Relaxed structures: La3FeAl2O9

One point defect at a time was put into La3FeAl2O9: La vacancy (site 1 of 2); La vacancy (site 2 of 2). The perfect cell has 45 atoms. Its lattice was held, and the atoms relaxed.

La3FeAl2O9 (P-3m1), spin-polarized, relaxed in PBEsol:
{"group": "P-3m1", "cell": {"a": 5.39, "c": 6.609}, "sites": [["Al", "2d", "1/3", "2/3", 0.6603], ["Fe", "1a", 0, 0, 0], ["La", "1b", 0, 0, 0.5], ["La", "2d", "1/3", "2/3", 0.1648], ["O", "3f", 0, 0.5, 0.5], ["O", "6i", 0.1711, 0.3421, 0.8271]]}

A neutral La vacancy (site 1 of 2) in La3FeAl2O9 (P-3m1), 45-atom cell, spin-polarized, relaxed in PBEsol:
44
Lattice="5.3904 0 6.6087 -2.6952 4.6682 6.6087 -2.6952 -4.6682 6.6087" pbc="T T T"
O -1.326 -2.301 3.293
La 0.041 0.011 3.335
O 1.282 -0.878 5.501
O -1.355 -0.768 5.506
O -0.096 1.525 5.516
Fe 0.007 0.006 6.594
O -1.33 -3.916 7.653
La -2.754 -1.602 7.655
O -0.027 -1.558 7.654
La 2.69 -1.481 7.655
O -1.36 0.741 7.697
O -2.653 3.116 7.696
La 0.073 3.081 7.655
O 1.272 0.722 7.808
O 4.132 0.735 7.809
Al -2.692 1.555 8.848
Al 2.698 1.555 8.819
Al 0.003 -3.113 8.899
O -1.414 -2.309 9.782
O 1.407 -2.288 9.782
O 0.015 4.595 9.782
O -2.73 -0.001 9.902
La -0.006 -0.04 9.944
O 2.7 0.012 9.929
O -1.326 2.3 9.902
O 1.36 2.325 9.927
O 4.034 2.33 9.928
Al -2.653 -1.581 10.966
Al 2.657 -1.579 10.965
Al 0.005 3.157 10.965
O 2.817 -3.123 12.109
O -4.044 -0.794 12.115
O -1.395 -0.671 12.109
O 1.375 -0.678 12.125
La -2.692 1.555 12.127
O 0.018 1.558 12.115
La 2.698 1.555 12.1
O 1.426 3.818 12.124
Fe 0.007 -0.007 13.203
O -1.331 0.802 14.262
O 1.327 0.808 14.306
O -0.004 -1.462 14.416
La -0.026 0.026 16.552
Fe -0.004 -0.001 19.811

A neutral La vacancy (site 2 of 2) in La3FeAl2O9 (P-3m1), 45-atom cell, spin-polarized, relaxed in PBEsol:
{"group": "R-3", "cell": {"a": 9.336, "c": 19.826}, "sites": [["Al", "18f", 0.0007, 0.3292, 0.448], ["Fe", "3a", 0, 0, 0], ["Fe", "6c", 0, 0, 0.3339], ["La", "6c", 0, 0, 0.1672], ["La", "18f", 0.0005, 0.3267, 0.6098], ["O", "9d", 0, 0.5, 0.5], ["O", "18f", 0.0005, 0.8363, 0.2777], ["O", "18f", 0.001, 0.8257, 0.6172], ["O", "18f", 0.0103, 0.84, 0.9455], ["O", "18f", 0.0143, 0.5071, 0.8327]]}
